Relaxed structures: Ta3W2Mo2

In Ta3W2Mo2, a fraction x of the Ta atoms was replaced by Nb. Every composition used one cell of 14 atoms with 6 of these sites, and the atoms and the lattice relaxed.

Ta3W2Mo2 (Fmmm), relaxed in r2SCAN:
{"group": "Fmmm", "cell": {"a": 3.202, "b": 4.608, "c": 31.514}, "sites": [["Mo", "8i", 0, 0, 0.1407], ["Ta", "4a", 0, 0, 0], ["Ta", "8i", 0, 0, 0.2878], ["W", "8i", 0, 0, 0.4277]]}

Ta3W2Mo2 (Fmmm), relaxed in PBEsol:
{"group": "Fmmm", "cell": {"a": 3.184, "b": 4.573, "c": 31.372}, "sites": [["Mo", "8i", 0, 0, 0.1409], ["Ta", "4a", 0, 0, 0], ["Ta", "8i", 0, 0, 0.2878], ["W", "8i", 0, 0, 0.4277]]}

Ta3W2Mo2 (Fmmm), relaxed in HSE06:
{"group": "Fmmm", "cell": {"a": 3.192, "b": 4.62, "c": 31.375}, "sites": [["Mo", "8i", 0, 0, 0.3594], ["Ta", "4b", 0, 0, 0.5], ["Ta", "8i", 0, 0, 0.212], ["W", "8i", 0, 0, 0.0725]]}

Ta2NbW2Mo2 (Amm2), relaxed in PBEsol:
{"group": "Amm2", "cell": {"a": 3.184, "b": 4.556, "c": 31.452}, "sites": [["Mo", "2a", 0, 0, 0.1406], ["Mo", "2a", 0, 0, 0.8591], ["Mo", "2b", 0.5, 0, 0.3592], ["Mo", "2b", 0.5, 0, 0.641], ["Nb", "2a", 0, 0, 0.7122], ["Nb", "2a", 0, 0, 0], ["Ta", "2a", 0, 0, 0.288], ["Ta", "2b", 0.5, 0, 0.2122], ["Ta", "2b", 0.5, 0, 0.5], ["Ta", "2b", 0.5, 0, 0.7876], ["W", "2a", 0, 0, 0.4275], ["W", "2a", 0, 0, 0.5725], ["W", "2b", 0.5, 0, 0.0722], ["W", "2b", 0.5, 0, 0.9278]]}

Ta2NbW2Mo2 (Amm2), relaxed in HSE06:
{"group": "Amm2", "cell": {"a": 3.187, "b": 4.599, "c": 31.484}, "sites": [["Mo", "2a", 0, 0, 0.1403], ["Mo", "2a", 0, 0, 0.8594], ["Mo", "2b", 0.5, 0, 0.3595], ["Mo", "2b", 0.5, 0, 0.6408], ["Nb", "2a", 0, 0, 0.712], ["Nb", "2a", 0, 0, 0.9999], ["Ta", "2a", 0, 0, 0.2884], ["Ta", "2b", 0.5, 0, 0.2119], ["Ta", "2b", 0.5, 0, 0.5001], ["Ta", "2b", 0.5, 0, 0.7879], ["W", "2a", 0, 0, 0.4273], ["W", "2a", 0, 0, 0.5728], ["W", "2b", 0.5, 0, 0.0723], ["W", "2b", 0.5, 0, 0.9276]]}

Ta3Nb3W4Mo4 (Cmmm), relaxed in PBEsol:
{"group": "Cmmm", "cell": {"a": 4.545, "b": 31.49, "c": 3.186}, "sites": [["Mo", "4i", 0, 0.1406, 0], ["Mo", "4j", 0, 0.3591, 0.5], ["Nb", "2a", 0, 0, 0], ["Nb", "4i", 0, 0.288, 0], ["Ta", "2c", 0, 0.5, 0.5], ["Ta", "4j", 0, 0.2124, 0.5], ["W", "4i", 0, 0.4275, 0], ["W", "4j", 0, 0.0722, 0.5]]}

Ta3Nb3W4Mo4 (Cmmm), relaxed in HSE06:
{"group": "Cmmm", "cell": {"a": 4.591, "b": 31.517, "c": 3.186}, "sites": [["Mo", "4i", 0, 0.1404, 0], ["Mo", "4j", 0, 0.3592, 0.5], ["Nb", "2a", 0, 0, 0], ["Nb", "4i", 0, 0.2884, 0], ["Ta", "2c", 0, 0.5, 0.5], ["Ta", "4j", 0, 0.2121, 0.5], ["W", "4i", 0, 0.4272, 0], ["W", "4j", 0, 0.0724, 0.5]]}

TaNb5W4Mo4 (Amm2), relaxed in PBEsol:
{"group": "Amm2", "cell": {"a": 3.186, "b": 4.531, "c": 31.558}, "sites": [["Mo", "2a", 0, 0, 0.1408], ["Mo", "2a", 0, 0, 0.8594], ["Mo", "2b", 0.5, 0, 0.359], ["Mo", "2b", 0.5, 0, 0.6407], ["Nb", "2a", 0, 0, 0], ["Nb", "2a", 0, 0, 0.2878], ["Nb", "2a", 0, 0, 0.712], ["Nb", "2b", 0.5, 0, 0.2124], ["Nb", "2b", 0.5, 0, 0.5], ["Ta", "2b", 0.5, 0, 0.7879], ["W", "2a", 0, 0, 0.4276], ["W", "2a", 0, 0, 0.5724], ["W", "2b", 0.5, 0, 0.0724], ["W", "2b", 0.5, 0, 0.9276]]}

TaNb5W4Mo4 (Amm2), relaxed in HSE06:
{"group": "Amm2", "cell": {"a": 3.187, "b": 4.568, "c": 31.613}, "sites": [["Mo", "2a", 0, 0, 0.1406], ["Mo", "2a", 0, 0, 0.8597], ["Mo", "2b", 0.5, 0, 0.3592], ["Mo", "2b", 0.5, 0, 0.6405], ["Nb", "2a", 0, 0, 0.0001], ["Nb", "2a", 0, 0, 0.2882], ["Nb", "2a", 0, 0, 0.7116], ["Nb", "2b", 0.5, 0, 0.2121], ["Nb", "2b", 0.5, 0, 0.5], ["Ta", "2b", 0.5, 0, 0.7882], ["W", "2a", 0, 0, 0.4274], ["W", "2a", 0, 0, 0.5726], ["W", "2b", 0.5, 0, 0.0726], ["W", "2b", 0.5, 0, 0.9274]]}

Nb3W2Mo2 (Fmmm), relaxed in r2SCAN:
{"group": "Fmmm", "cell": {"a": 3.206, "b": 4.56, "c": 31.806}, "sites": [["Mo", "8i", 0, 0, 0.3596], ["Nb", "4b", 0, 0, 0.5], ["Nb", "8i", 0, 0, 0.2119], ["W", "8i", 0, 0, 0.0724]]}

Nb3W2Mo2 (Fmmm), relaxed in PBEsol:
{"group": "Fmmm", "cell": {"a": 3.186, "b": 4.523, "c": 31.598}, "sites": [["Mo", "8i", 0, 0, 0.1407], ["Nb", "4a", 0, 0, 0], ["Nb", "8i", 0, 0, 0.2878], ["W", "8i", 0, 0, 0.4276]]}

Nb3W2Mo2 (Fmmm), relaxed in HSE06:
{"group": "Fmmm", "cell": {"a": 3.19, "b": 4.549, "c": 31.683}, "sites": [["Mo", "8i", 0, 0, 0.3595], ["Nb", "4b", 0, 0, 0.5], ["Nb", "8i", 0, 0, 0.2118], ["W", "8i", 0, 0, 0.0726]]}
